Relaxed structures: In3GaAl2N6

In In3GaAl2N6, one Al atom in 6 (site 2 of 2) was replaced by Mg or Ge. All runs used one cell of 36 atoms, in which the atoms and the lattice relaxed.

In3GaAl2N6 (Cm), relaxed in PBEsol (VASP):
{"group": "Cm", "cell": {"a": 12.236, "b": 3.317, "c": 7.943, "beta": 104.77}, "sites": [["Al", "2a", 0.0527, 0.5, 0.1177], ["Al", "2a", 0.4465, 0.5, 0.3753], ["Ga", "2a", 0.2804, 0, 0.0655], ["In", "2a", 0.1094, 0.5, 0.7278], ["In", "2a", 0.223, 0, 0.4299], ["In", "2a", 0.391, 0.5, 0.7836], ["N", "2a", 0.0062, 0, 0.6212], ["N", "2a", 0.0598, 0, 0.245], ["N", "2a", 0.1823, 0.5, 0.0115], ["N", "2a", 0.2371, 0.5, 0.5957], ["N", "2a", 0.3632, 0, 0.3114], ["N", "2a", 0.4084, 0, 0.9554]]}

Mg substituting for Al (site 2 of 2) in In3GaAl2N6 (Cm), 1 in 6, relaxed in PBEsol (VASP):
36
Lattice="-6.1616 -4.9837 0.0261 6.1616 -4.9837 -0.0261 -2.0204 0 7.7096" pbc="T T T"
N 2.372 -4.984 0.008
N -3.941 -6.656 0.109
N -3.941 -3.311 0.109
Ga 3.351 -6.636 0.482
Ga -2.862 -4.984 0.515
Ga 3.351 -3.331 0.482
Al 0.423 -8.315 0.918
Mg 0.416 -4.984 0.907
Al 0.423 -1.653 0.918
N -5.922 -4.984 1.913
N 0.219 -6.77 1.963
N 0.219 -3.198 1.963
N -2.332 -8.315 2.413
N -2.317 -4.984 2.416
N -2.332 -1.652 2.413
Al -1.415 -6.665 2.902
Al 4.744 -4.984 2.866
Al -1.415 -3.302 2.902
In 1.869 -6.65 3.274
In -4.287 -4.984 3.32
In 1.869 -3.318 3.274
N -4.452 -6.65 4.607
N 1.725 -4.984 4.56
N -4.452 -3.318 4.607
N -1.187 -6.644 4.807
N -7.341 -4.984 4.821
N -1.187 -3.324 4.807
In -0.118 -8.305 5.618
In -0.103 -4.984 5.606
In -0.118 -1.663 5.618
In -2.934 -6.641 6.041
In 3.225 -4.984 6.015
In -2.934 -3.327 6.041
N -3.192 -4.984 7.296
N -3.03 -8.301 7.361
N -3.03 -1.666 7.361

Ge substituting for Al (site 2 of 2) in In3GaAl2N6 (Cm), 1 in 6, relaxed in PBEsol (VASP):
36
Lattice="-6.1366 -4.9815 0.0309 6.1366 -4.9815 -0.0309 -2.0183 0 7.7323" pbc="T T T"
N -3.932 -6.641 0.119
N 2.19 -4.981 0.087
N -3.932 -3.322 0.119
Ga 3.314 -6.67 0.496
Ga -2.854 -4.981 0.536
Ga 3.314 -3.293 0.496
Al 0.409 -8.317 0.892
Ge 0.416 -4.981 0.898
Al 0.409 -1.646 0.892
N 0.236 -6.617 1.891
N -5.902 -4.981 1.921
N 0.236 -3.346 1.891
N -2.297 -8.299 2.412
N -2.309 -4.981 2.414
N -2.297 -1.664 2.412
Al -1.435 -6.635 2.915
Al 4.727 -4.981 2.875
Al -1.435 -3.328 2.915
In 1.895 -6.643 3.33
In -4.271 -4.981 3.343
In 1.895 -3.32 3.33
N -4.43 -6.637 4.623
N 1.711 -4.981 4.594
N -4.43 -3.326 4.623
N -1.174 -6.646 4.791
N -7.319 -4.981 4.827
N -1.174 -3.317 4.791
In -0.124 -8.307 5.62
In -0.127 -4.981 5.597
In -0.124 -1.656 5.62
In -2.907 -6.657 6.048
In 3.225 -4.981 6.035
In -2.907 -3.306 6.048
N -3.061 -8.298 7.398
N -3.042 -4.981 7.4
N -3.061 -1.665 7.398
